Relaxed structures: Cu2CdSiTe4

In Cu2CdSiTe4, a fraction x of the Te atoms was replaced by Se. Every composition used one cell of 16 atoms with 8 of these sites, and the atoms and the lattice relaxed.

Cu4Cd2Si2Te7Se (P1), relaxed in PBEsol:
16
Lattice="-3.0387 3.0256 5.9311 3.0368 -3.0437 5.9396 5.9585 5.9524 -0.0102" pbc="T T T"
Cu 3.02 3.041 0.02
Te 1.615 1.619 1.54
Te 4.438 4.434 1.586
Si 6.047 3.022 3.127
Si 2.94 5.969 3.084
Se 7.361 4.54 4.326
Te 4.595 1.326 4.376
Te -1.375 1.406 4.421
Te 1.3 4.56 4.407
Cd 3.063 -2.862 5.819
Cu 6.011 5.811 5.825
Cd 2.905 2.889 5.956
Te 1.326 1.297 7.471
Te 4.569 4.554 7.532
Cu 2.991 -0.056 8.804
Cu -0.113 2.919 8.788

Cu4Cd2Si2Te3Se5 (Cm), relaxed in PBEsol:
{"group": "Cm", "cell": {"a": 11.562, "b": 8.276, "c": 8.088, "beta": 90.37}, "sites": [["Cd", "2a", 0.4841, 0.5, 0.9802], ["Cd", "2a", 0.4946, 0, 0.4989], ["Cu", "2a", 0.4868, 0.5, 0.4875], ["Cu", "2a", 0.4964, 0, 0.0248], ["Cu", "4b", 0.25, 0.2506, 0.7521], ["Se", "2a", 0.1469, 0.5, 0.2394], ["Se", "4b", 0.3678, 0.2675, 0.4949], ["Se", "4b", 0.369, 0.2281, 0.0093], ["Si", "4b", 0.2633, 0.2571, 0.25], ["Te", "2a", 0.127, 0.5, 0.7764], ["Te", "2a", 0.129, 0, 0.7228], ["Te", "2a", 0.1349, 0, 0.2575]]}

Cu4Cd2Si2TeSe7 (Cm), relaxed in PBEsol:
{"group": "Cm", "cell": {"a": 11.335, "b": 8.118, "c": 7.953, "beta": 90.06}, "sites": [["Cd", "2a", 0.4919, 0, 0.498], ["Cd", "2a", 0.499, 0.5, 0.0131], ["Cu", "2a", 0.4939, 0, 0.9733], ["Cu", "2a", 0.4993, 0.5, 0.5127], ["Cu", "4b", 0.2438, 0.2366, 0.2514], ["Se", "2a", 0.1258, 0, 0.2775], ["Se", "2a", 0.1425, 0, 0.7393], ["Se", "2a", 0.1435, 0.5, 0.7591], ["Se", "4b", 0.3668, 0.2706, 0.5055], ["Se", "4b", 0.3676, 0.2308, 0.9951], ["Si", "4b", 0.2596, 0.2504, 0.7502], ["Te", "2a", 0.1287, 0.5, 0.2227]]}

Cu2CdSiSe4 (Aem2), relaxed in PBEsol:
{"group": "Aem2", "cell": {"a": 7.887, "b": 8.034, "c": 11.235}, "sites": [["Cd", "4c", 0.2343, 0.25, 0.7491], ["Cu", "4a", 0, 0, 0.4861], ["Cu", "4c", 0.2615, 0.25, 0.249], ["Se", "4c", 0.0281, 0.25, 0.3787], ["Se", "4c", 0.4896, 0.25, 0.3917], ["Se", "8d", 0.251, 0.0193, 0.1167], ["Si", "4b", 0.5, 0, 0.012]]}
